Relaxed structures: GaAlAsSb

Biaxial strain was applied to GaAlAsSb in the (100) plane. Positive strain is tensile. Indices refer to the conventional cell of the ordered crystal (Pmc21). The atoms and the rest of the lattice relaxed, so that the only stress is the imposed one.

GaAlAsSb (Pmc21), relaxed in PBEsol+D3(BJ) (GPAW):
{"group": "Pmc2_1", "cell": {"a": 4.132, "b": 7.132, "c": 6.796}, "sites": [["Al", "2a", 0, 0.348, 0.9867], ["As", "2a", 0, 0.337, 0.626], ["Ga", "2b", 0.5, 0.179, 0.512], ["Sb", "2b", 0.5, 0.1699, 0.1272]]}

GaAlAsSb (Pmc21), relaxed in SCAN0 (VASP):
{"group": "Pmc2_1", "cell": {"a": 4.143, "b": 7.16, "c": 6.83}, "sites": [["Al", "2a", 0, 0.3467, 0.9872], ["As", "2a", 0, 0.339, 0.6267], ["Ga", "2b", 0.5, 0.1829, 0.5112], ["Sb", "2b", 0.5, 0.1673, 0.1268]]}

GaAlAsSb (Pmc21), relaxed in LDA (SIESTA):
{"group": "Pmc2_1", "cell": {"a": 4.146, "b": 7.16, "c": 6.818}, "sites": [["Al", "2a", 0, 0.3475, 0.9867], ["As", "2a", 0, 0.3375, 0.6259], ["Ga", "2b", 0.5, 0.1794, 0.5123], ["Sb", "2b", 0.5, 0.1698, 0.1271]]}

GaAlAsSb (Pmc21), -0.5% biaxial strain in the (100) plane, relaxed in HSE06 (our DFT code):
{"group": "Pmc2_1", "cell": {"a": 4.192, "b": 7.187, "c": 6.837}, "sites": [["Al", "2a", 0, 0.3481, 0.9872], ["As", "2a", 0, 0.3367, 0.6259], ["Ga", "2b", 0.5, 0.1799, 0.5125], ["Sb", "2b", 0.5, 0.1708, 0.1263]]}

GaAlAsSb (Pmc21), -0.5% biaxial strain in the (100) plane, relaxed in PBEsol (our DFT code):
{"group": "Pmc2_1", "cell": {"a": 4.18, "b": 7.159, "c": 6.818}, "sites": [["Al", "2a", 0, 0.3483, 0.9868], ["As", "2a", 0, 0.3358, 0.6255], ["Ga", "2b", 0.5, 0.1797, 0.5128], ["Sb", "2b", 0.5, 0.1706, 0.1269]]}

GaAlAsSb (Pmc21), -0.5% biaxial strain in the (100) plane, relaxed in r2SCAN (our DFT code):
{"group": "Pmc2_1", "cell": {"a": 4.188, "b": 7.179, "c": 6.839}, "sites": [["Al", "2a", 0, 0.3482, 0.9868], ["As", "2a", 0, 0.3367, 0.6259], ["Ga", "2b", 0.5, 0.1799, 0.5125], ["Sb", "2b", 0.5, 0.1705, 0.1268]]}

GaAlAsSb (Pmc21), -0.5% biaxial strain in the (100) plane, relaxed in SCAN0 (VASP):
{"group": "Pmc2_1", "cell": {"a": 4.157, "b": 7.125, "c": 6.796}, "sites": [["Al", "2a", 0, 0.3474, 0.9872], ["As", "2a", 0, 0.3374, 0.6262], ["Ga", "2b", 0.5, 0.1817, 0.5118], ["Sb", "2b", 0.5, 0.169, 0.1267]]}

GaAlAsSb (Pmc21), +0.5% biaxial strain in the (100) plane, relaxed in HSE06 (our DFT code):
{"group": "Pmc2_1", "cell": {"a": 4.167, "b": 7.259, "c": 6.906}, "sites": [["Al", "2a", 0, 0.3478, 0.9869], ["As", "2a", 0, 0.3387, 0.6264], ["Ga", "2b", 0.5, 0.1801, 0.5119], ["Sb", "2b", 0.5, 0.1689, 0.1268]]}

GaAlAsSb (Pmc21), +0.5% biaxial strain in the (100) plane, relaxed in PBEsol (our DFT code):
{"group": "Pmc2_1", "cell": {"a": 4.153, "b": 7.231, "c": 6.887}, "sites": [["Al", "2a", 0, 0.3479, 0.9864], ["As", "2a", 0, 0.3381, 0.626], ["Ga", "2b", 0.5, 0.18, 0.5121], ["Sb", "2b", 0.5, 0.1684, 0.1275]]}

GaAlAsSb (Pmc21), +0.5% biaxial strain in the (100) plane, relaxed in r2SCAN (our DFT code):
{"group": "Pmc2_1", "cell": {"a": 4.164, "b": 7.251, "c": 6.907}, "sites": [["Al", "2a", 0, 0.3479, 0.9864], ["As", "2a", 0, 0.3387, 0.6264], ["Ga", "2b", 0.5, 0.1802, 0.5119], ["Sb", "2b", 0.5, 0.1686, 0.1273]]}

GaAlAsSb (Pmc21), +0.5% biaxial strain in the (100) plane, relaxed in SCAN0 (VASP):
{"group": "Pmc2_1", "cell": {"a": 4.13, "b": 7.197, "c": 6.864}, "sites": [["Al", "2a", 0, 0.3468, 0.9871], ["As", "2a", 0, 0.3398, 0.6269], ["Ga", "2b", 0.5, 0.1826, 0.511], ["Sb", "2b", 0.5, 0.1667, 0.1271]]}

GaAlAsSb (Pmc21), +1% biaxial strain in the (100) plane, relaxed in HSE06 (our DFT code):
{"group": "Pmc2_1", "cell": {"a": 4.156, "b": 7.295, "c": 6.94}, "sites": [["Al", "2a", 0, 0.3477, 0.9867], ["As", "2a", 0, 0.3396, 0.6266], ["Ga", "2b", 0.5, 0.1801, 0.5117], ["Sb", "2b", 0.5, 0.1681, 0.127]]}

GaAlAsSb (Pmc21), +1% biaxial strain in the (100) plane, relaxed in PBEsol (our DFT code):
{"group": "Pmc2_1", "cell": {"a": 4.141, "b": 7.267, "c": 6.921}, "sites": [["Al", "2a", 0, 0.3477, 0.9862], ["As", "2a", 0, 0.3391, 0.6262], ["Ga", "2b", 0.5, 0.1801, 0.5118], ["Sb", "2b", 0.5, 0.1676, 0.1278]]}

GaAlAsSb (Pmc21), +1% biaxial strain in the (100) plane, relaxed in r2SCAN (our DFT code):
{"group": "Pmc2_1", "cell": {"a": 4.153, "b": 7.287, "c": 6.942}, "sites": [["Al", "2a", 0, 0.3478, 0.9863], ["As", "2a", 0, 0.3396, 0.6266], ["Ga", "2b", 0.5, 0.1802, 0.5117], ["Sb", "2b", 0.5, 0.1678, 0.1275]]}

GaAlAsSb (Pmc21), +1% biaxial strain in the (100) plane, relaxed in PBEsol+D3(BJ) (GPAW):
{"group": "Pmc2_1", "cell": {"a": 4.105, "b": 7.203, "c": 6.864}, "sites": [["Al", "2a", 0, 0.3475, 0.9862], ["As", "2a", 0, 0.3393, 0.6265], ["Ga", "2b", 0.5, 0.1794, 0.5114], ["Sb", "2b", 0.5, 0.1676, 0.1279]]}

GaAlAsSb (Pmc21), +1% biaxial strain in the (100) plane, relaxed in SCAN0 (VASP):
{"group": "Pmc2_1", "cell": {"a": 4.119, "b": 7.233, "c": 6.898}, "sites": [["Al", "2a", 0, 0.3471, 0.9865], ["As", "2a", 0, 0.3403, 0.6268], ["Ga", "2b", 0.5, 0.1818, 0.5112], ["Sb", "2b", 0.5, 0.1665, 0.1275]]}

GaAlAsSb (Pmc21), +1% biaxial strain in the (100) plane, relaxed in LDA (SIESTA):
{"group": "Pmc2_1", "cell": {"a": 4.121, "b": 7.232, "c": 6.886}, "sites": [["Al", "2a", 0, 0.3472, 0.9863], ["As", "2a", 0, 0.3395, 0.6264], ["Ga", "2b", 0.5, 0.1796, 0.5117], ["Sb", "2b", 0.5, 0.1679, 0.1276]]}

GaAlAsSb (Pmc21), +1% biaxial strain in the (100) plane, other dimensions held, relaxed in HSE06 (our DFT code):
{"group": "Pmc2_1", "cell": {"a": 4.179, "b": 7.295, "c": 6.94}, "sites": [["Al", "2a", 0, 0.3478, 0.9869], ["As", "2a", 0, 0.339, 0.6265], ["Ga", "2b", 0.5, 0.1801, 0.5118], ["Sb", "2b", 0.5, 0.1688, 0.1267]]}

GaAlAsSb (Pmc21), +1% biaxial strain in the (100) plane, other dimensions held, relaxed in PBEsol (our DFT code):
{"group": "Pmc2_1", "cell": {"a": 4.166, "b": 7.267, "c": 6.921}, "sites": [["Al", "2a", 0, 0.3478, 0.9865], ["As", "2a", 0, 0.3384, 0.6261], ["Ga", "2b", 0.5, 0.18, 0.512], ["Sb", "2b", 0.5, 0.1683, 0.1275]]}

GaAlAsSb (Pmc21), +1% biaxial strain in the (100) plane, other dimensions held, relaxed in r2SCAN (our DFT code):
{"group": "Pmc2_1", "cell": {"a": 4.176, "b": 7.287, "c": 6.942}, "sites": [["Al", "2a", 0, 0.3479, 0.9865], ["As", "2a", 0, 0.339, 0.6265], ["Ga", "2b", 0.5, 0.1801, 0.5118], ["Sb", "2b", 0.5, 0.1685, 0.1272]]}

GaAlAsSb (Pmc21), +1% biaxial strain in the (100) plane, other dimensions held, relaxed in SCAN0 (VASP):
{"group": "Pmc2_1", "cell": {"a": 4.143, "b": 7.233, "c": 6.898}, "sites": [["Al", "2a", 0, 0.3469, 0.9867], ["As", "2a", 0, 0.34, 0.6267], ["Ga", "2b", 0.5, 0.1821, 0.5114], ["Sb", "2b", 0.5, 0.167, 0.1273]]}
